Computed properties of CsYIn2Cl6 (R3)

The starting structure is a calculated one from the Alexandria database (agm004958196).

Method
Structure relaxed by PBEsol in our DFT code. Relaxed separately: the hybrid HSE06 (our DFT code) and r2SCAN (our DFT code).

Computing times, on virtual CPUs of a shared AMD EPYC server
Method | k-points | One run
PBEsol (our DFT code) | 4×4×4 | 30 s on 1 CPU
r2SCAN (our DFT code) | 4×4×4 | 36 s on 1 CPU
MS1 (VASP) | 4×4×4 | not given
HSE06 (our DFT code) | 2×2×2 | 46 s on 1 CPU
HISS (our DFT code) | 2×2×2 | 53 s on 1 CPU
One run is the wall time to compute the 10-atom cell from scratch, at fixed geometry with those k-points, plus any analysis of its bands, orbitals and charges, which differs between methods. Semilocal runs correct the energies, forces and stresses of HSE06 (our DFT code) and HISS (our DFT code) for a coarse k-mesh, and a single run's time leaves them out.

The HSE06 k-mesh is coarse, which can put its gap about 0.05 eV off.

Structure
data_CsYIn2Cl6
_symmetry_space_group_name_H-M 'R3'
_symmetry_Int_Tables_number 146
_cell_length_a 7.776
_cell_length_b 7.776
_cell_length_c 19.961
_cell_angle_alpha 90
_cell_angle_beta 90
_cell_angle_gamma 120
loop_
_atom_site_label
_atom_site_fract_x
_atom_site_fract_y
_atom_site_fract_z
Cl1 0.0358 0.3952 0.2203
Cl2 0.0571 0.6342 0.0657
Y1 0 0 0.485
In1 0 0 0.2839
In2 0 0 0.7978
Cs1 0 0 0.0012

Properties
Property | PBEsol | HSE06 | r2SCAN
Band gap (eV) | 3.31 | 4.47 | 3.87
Formation energy (eV/atom) | −1.682 | −1.798 | −1.901
Volume per atom (Å³) | 34.84 | 37.58 | 35.70
Mean static permittivity | 11.8 | n/a | n/a
Bulk modulus (GPa) | 14 | n/a | n/a
Harmonic-mean electron mass (m_e) | 1.201 | 1.115 | 1.155

In PBEsol the gap is indirect; the valence edge is mainly In s and Cl p; the conduction edge is mainly In p and Y d. LDA in the program GPAW disagrees on the volume per atom, giving 30.30 Å³. Local-orbital LDA in the program CP2K disagrees on the volume per atom, giving 30.69 Å³. Local-orbital LDA in the program SIESTA has no result, as it relaxes the crystal to another structure. The machine-learned potential SevenNet-l3i5 has no result, as it relaxes the crystal to another structure.

Stability
At 0 K, PBEsol finds no imaginary vibration at the zone centre, though r2SCAN finds almost no stiffness against one strain.